Computed properties of Pd6Cu6InSn2 (C2/m)

Pd6Cu6InSn2 was modelled from Pd2Cu2Sn (C2/m) by replacing 33.3% of the Sn by In in an ordered pattern.

Method
r2SCAN: meta-GGA DFT (VASP), gave the structure
PBEsol: plane-wave DFT (VASP), relaxed for itself
PET-MAD-S 1.6: machine-learned potential, relaxed for itself

Computing times, on virtual CPUs of a shared Intel Xeon server
Method | k-points | One run
r2SCAN (VASP) | 6×6×6 | not given
r2SCAN (GPAW) | 6×6×6 | 22 min on 8 CPUs
PBEsol (VASP) | 6×6×6 | not given
PET-MAD-S 1.6 | n/a | under 1 s on 1 CPU
One run is the wall time to compute the 15-atom cell from scratch, at fixed geometry with those k-points, plus any analysis of its bands, orbitals and charges, which differs between methods.

The density of states is a broadened average over interpolated bands, and can be 20% or more from the value at the Fermi level itself.

Properties
Property | Method and value
Formation energy (eV/atom) | r2SCAN gives −0.248, PBEsol gives −0.264, PET-MAD-S 1.6 gives −0.235
Volume per atom (Å³) | r2SCAN gives 14.76, PBEsol gives 14.45, PET-MAD-S 1.6 gives 14.78
Bulk modulus (GPa) | PET-MAD-S 1.6 gives 125
Density of states within 0.4 eV of E_F (states/eV per atom) | r2SCAN gives 0.37, PBEsol gives 0.40

It has no band gap in r2SCAN, and the states at the Fermi level are mainly Pd d and Cu d.

Stability
At 0 K, PET-MAD-S 1.6 finds no imaginary vibration in a supercell of 60 atoms.

Structure
The crystal is monoclinic (C2/m). Its primitive cell in POSCAR format:
Pd6Cu6InSn2
1.0
0 3.9367 4.4959
0 -4.4501 4.3173
5.9819 4.1934 0.0893
Cu Pd In Sn
6 6 1 2
Direct
0.404 0.1856 0
0.7364 0.8538 0.3316
0.068 0.5223 0.6684
0.596 0.8144 0
0.932 0.4777 0.3316
0.2636 0.1462 0.6684
0.7905 0.4141 0
0.1267 0.0775 0.3343
0.461 0.7431 0.6657
0.2095 0.5859 0
0.539 0.2569 0.3343
0.8734 0.9225 0.6657
0 0 0
0.3322 0.6678 0.3355
0.6678 0.3322 0.6645